Relaxed structures: Hf4ZrN5

Biaxial strain was applied to Hf4ZrN5 in the (001) plane. Positive strain is tensile. The atoms and the rest of the lattice relaxed, so that the only stress is the imposed one.

Hf4ZrN5 (I4/m), relaxed in PBEsol (VASP):
{"group": "I4/m", "cell": {"a": 7.119, "c": 4.506}, "sites": [["Hf", "8h", 0.1018, 0.3001, 0.5], ["N", "2b", 0, 0, 0.5], ["N", "8h", 0.1014, 0.3051, 0], ["Zr", "2a", 0, 0, 0]]}

Hf4ZrN5 (I4/m), -1.6% biaxial strain in the (001) plane, relaxed in r2SCAN (VASP):
{"group": "I4/m", "cell": {"a": 7.042, "c": 4.558}, "sites": [["Hf", "8h", 0.1024, 0.3001, 0.5], ["N", "2b", 0, 0, 0.5], ["N", "8h", 0.1016, 0.306, 0], ["Zr", "2a", 0, 0, 0]]}

Hf4ZrN5 (I4/m), -1.6% biaxial strain in the (001) plane, relaxed in PBEsol (VASP):
{"group": "I4/m", "cell": {"a": 7.005, "c": 4.531}, "sites": [["Hf", "8h", 0.1017, 0.3, 0.5], ["N", "2b", 0, 0, 0.5], ["N", "8h", 0.1013, 0.3047, 0], ["Zr", "2a", 0, 0, 0]]}

Hf4ZrN5 (I4/m), -0.8% biaxial strain in the (001) plane, relaxed in r2SCAN (VASP):
{"group": "I4/m", "cell": {"a": 7.099, "c": 4.544}, "sites": [["Hf", "8h", 0.1024, 0.3002, 0.5], ["N", "2b", 0, 0, 0.5], ["N", "8h", 0.1017, 0.3062, 0], ["Zr", "2a", 0, 0, 0]]}

Hf4ZrN5 (I4/m), -0.8% biaxial strain in the (001) plane, relaxed in PBEsol (VASP):
{"group": "I4/m", "cell": {"a": 7.062, "c": 4.519}, "sites": [["Hf", "8h", 0.1018, 0.3, 0.5], ["N", "2b", 0, 0, 0.5], ["N", "8h", 0.1013, 0.3049, 0], ["Zr", "2a", 0, 0, 0]]}

Hf4ZrN5 (I4/m), +0.8% biaxial strain in the (001) plane, relaxed in r2SCAN (VASP):
{"group": "I4/m", "cell": {"a": 7.214, "c": 4.515}, "sites": [["Hf", "8h", 0.1026, 0.3003, 0.5], ["N", "2b", 0, 0, 0.5], ["N", "8h", 0.1017, 0.3068, 0], ["Zr", "2a", 0, 0, 0]]}

Hf4ZrN5 (I4/m), +0.8% biaxial strain in the (001) plane, relaxed in PBEsol (VASP):
{"group": "I4/m", "cell": {"a": 7.176, "c": 4.493}, "sites": [["Hf", "8h", 0.1019, 0.3001, 0.5], ["N", "2b", 0, 0, 0.5], ["N", "8h", 0.1014, 0.3053, 0], ["Zr", "2a", 0, 0, 0]]}

Hf4ZrN5 (I4/m), +1.6% biaxial strain in the (001) plane, relaxed in r2SCAN (VASP):
{"group": "I4/m", "cell": {"a": 7.271, "c": 4.501}, "sites": [["Hf", "8h", 0.1028, 0.3003, 0.5], ["N", "2b", 0, 0, 0.5], ["N", "8h", 0.1018, 0.3071, 0], ["Zr", "2a", 0, 0, 0]]}

Hf4ZrN5 (I4/m), +1.6% biaxial strain in the (001) plane, relaxed in PBEsol (VASP):
{"group": "I4/m", "cell": {"a": 7.233, "c": 4.481}, "sites": [["Hf", "8h", 0.1019, 0.3001, 0.5], ["N", "2b", 0, 0, 0.5], ["N", "8h", 0.1015, 0.3056, 0], ["Zr", "2a", 0, 0, 0]]}

Hf4ZrN5 (I4/m), +1.6% biaxial strain in the (001) plane, other dimensions held, relaxed in r2SCAN (VASP):
{"group": "I4/m", "cell": {"a": 7.271, "c": 4.529}, "sites": [["Hf", "8h", 0.1028, 0.3004, 0.5], ["N", "2b", 0, 0, 0.5], ["N", "8h", 0.1019, 0.3071, 0], ["Zr", "2a", 0, 0, 0]]}

Hf4ZrN5 (I4/m), +1.6% biaxial strain in the (001) plane, other dimensions held, relaxed in PBEsol (VASP):
{"group": "I4/m", "cell": {"a": 7.233, "c": 4.506}, "sites": [["Hf", "8h", 0.1019, 0.3002, 0.5], ["N", "2b", 0, 0, 0.5], ["N", "8h", 0.1015, 0.3055, 0], ["Zr", "2a", 0, 0, 0]]}
